Relaxed structures: Ta2CuS4

In Ta2CuS4, one S atom in 16 (site 3 of 4) was replaced by P, Se or Br. All runs used one cell of 28 atoms, in which the atoms and the lattice relaxed.

Ta2CuS4 (P3m1), relaxed in PBE+D3(BJ) (VASP):
{"group": "P3m1", "cell": {"a": 3.328, "c": 12.533}, "sites": [["Cu", "1b", "1/3", "2/3", 0.4656], ["S", "1a", 0, 0, 0.1134], ["S", "1a", 0, 0, 0.3633], ["S", "1b", "1/3", "2/3", 0.6391], ["S", "1b", "1/3", "2/3", 0.8853], ["Ta", "1a", 0, 0, 0.7638], ["Ta", "1b", "1/3", "2/3", 0.2356]]}

P substituting for S (site 3 of 4) in Ta2CuS4 (P3m1), 1 in 16, relaxed in PBE+D3(BJ) (VASP):
{"group": "P3m1", "cell": {"a": 6.662, "c": 12.5}, "sites": [["Cu", "1c", "2/3", "1/3", 0.5342], ["Cu", "3d", 0.1669, 0.3338, 0.5341], ["P", "1a", 0, 0, 0.8905], ["S", "1a", 0, 0, 0.6363], ["S", "1c", "2/3", "1/3", 0.113], ["S", "1c", "2/3", "1/3", 0.3601], ["S", "3d", 0.1663, 0.3325, 0.1132], ["S", "3d", 0.167, 0.334, 0.3599], ["S", "3d", 0.5003, 0.0006, 0.6369], ["S", "3d", 0.5005, 0.0011, 0.8878], ["Ta", "1a", 0, 0, 0.2357], ["Ta", "1c", "2/3", "1/3", 0.7652], ["Ta", "3d", 0.1652, 0.3305, 0.767], ["Ta", "3d", 0.5003, 0.0006, 0.2348]]}

Se substituting for S (site 3 of 4) in Ta2CuS4 (P3m1), 1 in 16, relaxed in PBE+D3(BJ) (VASP):
{"group": "P3m1", "cell": {"a": 6.669, "c": 12.591}, "sites": [["Cu", "1c", "2/3", "1/3", 0.5332], ["Cu", "3d", 0.1641, 0.3281, 0.5343], ["S", "1a", 0, 0, 0.6393], ["S", "1c", "2/3", "1/3", 0.1165], ["S", "1c", "2/3", "1/3", 0.3608], ["S", "3d", 0.1666, 0.3331, 0.3614], ["S", "3d", 0.1666, 0.3332, 0.1167], ["S", "3d", 0.5003, 0.0005, 0.6343], ["S", "3d", 0.5003, 0.0006, 0.8838], ["Se", "1a", 0, 0, 0.8968], ["Ta", "1a", 0, 0, 0.2376], ["Ta", "1c", "2/3", "1/3", 0.7618], ["Ta", "3d", 0.0003, 0.5001, 0.2373], ["Ta", "3d", 0.1689, 0.3378, 0.7622]]}

Br substituting for S (site 3 of 4) in Ta2CuS4 (P3m1), 1 in 16, relaxed in PBE+D3(BJ) (VASP):
{"group": "P3m1", "cell": {"a": 6.653, "c": 12.651}, "sites": [["Br", "1a", 0, 0, 0.8993], ["Cu", "1c", "2/3", "1/3", 0.5323], ["Cu", "3d", 0.1617, 0.3233, 0.5337], ["S", "1a", 0, 0, 0.6415], ["S", "1c", "2/3", "1/3", 0.1173], ["S", "1c", "2/3", "1/3", 0.3611], ["S", "3d", 0.0001, 0.5, 0.6328], ["S", "3d", 0.1662, 0.3325, 0.3618], ["S", "3d", 0.1672, 0.3345, 0.1176], ["S", "3d", 0.5004, 0.0007, 0.8833], ["Ta", "1a", 0, 0, 0.238], ["Ta", "1c", "2/3", "1/3", 0.7605], ["Ta", "3d", 0, 0.5, 0.2386], ["Ta", "3d", 0.1716, 0.3433, 0.7608]]}
